Relaxed structures: In2MnHf2S6

In In2MnHf2S6, a fraction x of the Hf atoms was replaced by Ti. Every composition used one cell of 11 atoms with 2 of these sites, and the atoms and the lattice relaxed.

In2MnHf2S6 (C2/m), spin-polarized, relaxed in r2SCAN (VASP):
{"group": "C2/m", "cell": {"a": 6.362, "b": 11.047, "c": 7.775, "beta": 105.33}, "sites": [["Hf", "4g", 0, 0.3333, 0], ["In", "4h", 0, 0.1632, 0.5], ["Mn", "2a", 0, 0, 0], ["S", "4i", 0.223, 0.5, 0.1887], ["S", "8j", 0.2336, 0.1718, 0.1931]]}

In2MnHf2S6 (C2/m), spin-polarized, relaxed in PBEsol (GPAW):
{"group": "C2/m", "cell": {"a": 6.241, "b": 10.84, "c": 7.632, "beta": 105.69}, "sites": [["Hf", "4g", 0, 0.3333, 0], ["In", "4h", 0, 0.1659, 0.5], ["Mn", "2a", 0, 0, 0], ["S", "4i", 0.2331, 0.5, 0.1951], ["S", "8j", 0.2339, 0.1687, 0.1991]]}

In2MnHfTiS6 (C2), spin-polarized, relaxed in PBEsol (GPAW):
{"group": "C2", "cell": {"a": 6.098, "b": 10.619, "c": 7.469, "beta": 105.94}, "sites": [["Hf", "2a", 0, 0.6662, 0], ["In", "2b", 0, 0.168, 0.5], ["In", "2b", 0, 0.8331, 0.5], ["Mn", "2a", 0, 0.9993, 0], ["S", "4c", 0.2258, 0.1711, 0.1988], ["S", "4c", 0.2362, 0.4951, 0.1964], ["S", "4c", 0.2425, 0.8345, 0.2014], ["Ti", "2a", 0, 0.3322, 0]]}

In2MnTi2S6 (C2/m), spin-polarized, relaxed in PBEsol (GPAW):
{"group": "C2/m", "cell": {"a": 5.915, "b": 10.31, "c": 7.419, "beta": 105.61}, "sites": [["In", "4h", 0, 0.1683, 0.5], ["Mn", "2a", 0, 0, 0], ["S", "4i", 0.2396, 0.5, 0.1934], ["S", "8j", 0.2336, 0.1663, 0.1987], ["Ti", "4g", 0, 0.3323, 0]]}
